Relaxed structures: Ge4Si11C

One point defect at a time was put into Ge4Si11C: Si vacancy (site 2 of 11); Si vacancy (site 3 of 11); Si vacancy (site 4 of 11). The perfect cell has 32 atoms. Its lattice was held, and the atoms relaxed.

A neutral Si vacancy (site 2 of 11) in Ge4Si11C (Cm), 32-atom cell, relaxed in PBEsol:
31
Lattice="0 -7.5538 0 8.2413 -1.8885 -0.013 0.4182 1.8885 9.8321" pbc="T T T"
Ge 4.049 -1.871 0.424
Ge 2.483 -7.563 0.506
Ge 2.517 -3.767 0.489
Ge 3.993 -5.677 0.812
Si 7.827 -7.556 1.721
Si 7.828 -3.782 1.659
Si 0.881 -3.77 2.23
Si 0.837 -0.012 2.229
Si 4.826 -1.87 2.83
Si 4.82 -5.68 3.057
Si 6.136 -3.763 3.281
Si 6.144 -7.568 3.412
Si 1.634 -0.003 4.417
Si 1.703 -3.784 4.455
Ge 3.107 -1.851 4.557
Ge 3.084 -5.713 4.668
Ge 6.92 -3.772 5.591
Ge 6.868 -7.562 5.838
Si 8.301 -5.662 6.154
Si 8.304 -1.896 6.174
Si 3.803 -1.816 6.877
Si 3.782 -5.745 6.95
Si 5.045 -3.782 7.093
Si 5.153 -0.009 7.705
C 0.791 -3.752 7.955
C 0.815 -0.037 7.958
Si 1.774 -5.638 8.206
Si 1.801 -1.897 8.183
Si 6.226 -3.766 9.079
Si 7.597 -5.725 9.222
Si 7.594 -1.793 9.187

A neutral Si vacancy (site 3 of 11) in Ge4Si11C (Cm), 32-atom cell, relaxed in PBEsol:
31
Lattice="0 -7.5538 0 8.2413 -1.8885 -0.013 0.4182 1.8885 9.8321" pbc="T T T"
Ge 2.63 -3.81 0.092
Ge 2.528 -7.524 0.5
Ge 4.083 -5.653 0.776
Ge 3.929 -1.913 0.914
Si 7.879 -7.578 1.698
Si 7.899 -3.749 1.691
Si 0.958 -3.78 1.99
Si 0.925 0.009 2.26
Si 4.828 -5.622 3.038
Si 6.089 -7.568 3.245
Si 4.748 -1.936 3.189
Si 6.215 -3.768 3.355
Si 1.649 -3.787 4.311
Si 1.69 0.011 4.469
Ge 3.075 -5.642 4.615
Ge 2.996 -1.92 4.905
Ge 6.838 -7.582 5.526
Ge 6.986 -3.762 5.667
Si 8.31 -5.754 6.119
Si 8.33 -1.812 6.185
Si 3.752 -5.651 6.877
Si 5.102 -3.763 7.157
Si 5.074 -0.009 7.169
Si 3.686 -1.902 7.277
C 0.641 -4.205 7.863
C 0.625 0.427 7.928
Si 1.773 -5.667 8.176
Si 6.359 -3.8 9.098
Si 7.698 -5.729 9.231
Si 6.16 0.046 9.221
Si 7.63 -1.802 9.256

A neutral Si vacancy (site 4 of 11) in Ge4Si11C (Cm), 32-atom cell, relaxed in PBEsol:
31
Lattice="0 -7.5538 0 8.2413 -1.8885 -0.013 0.4182 1.8885 9.8321" pbc="T T T"
Ge 2.511 -7.555 0.501
Ge 2.539 -3.772 0.511
Ge 4.075 -1.872 0.592
Ge 4.028 -5.678 0.85
Si 7.806 -3.755 1.684
Si 7.79 -7.572 1.762
Si 0.848 -3.77 2.213
Si 0.855 -0.004 2.226
Si 4.821 -1.874 2.956
Si 4.821 -5.678 3.11
Si 6.146 -3.766 3.341
Si 6.136 -7.567 3.517
Si 1.639 0.005 4.423
Si 1.655 -3.79 4.454
Ge 3.075 -1.872 4.617
Ge 3.071 -5.69 4.705
Ge 6.927 -3.773 5.648
Ge 6.884 -7.565 5.977
Si 8.32 -5.656 6.209
Si 8.333 -1.901 6.205
Si 3.814 -1.725 6.895
Si 3.827 -5.87 6.96
Si 5.02 -3.786 7.117
C 0.823 -3.729 7.996
C 0.837 -0.04 7.994
Si 1.816 -5.662 8.185
Si 1.826 -1.88 8.194
Si 6.179 0.014 8.557
Si 6.235 -3.768 9.093
Si 7.577 -5.697 9.227
Si 7.583 -1.837 9.196
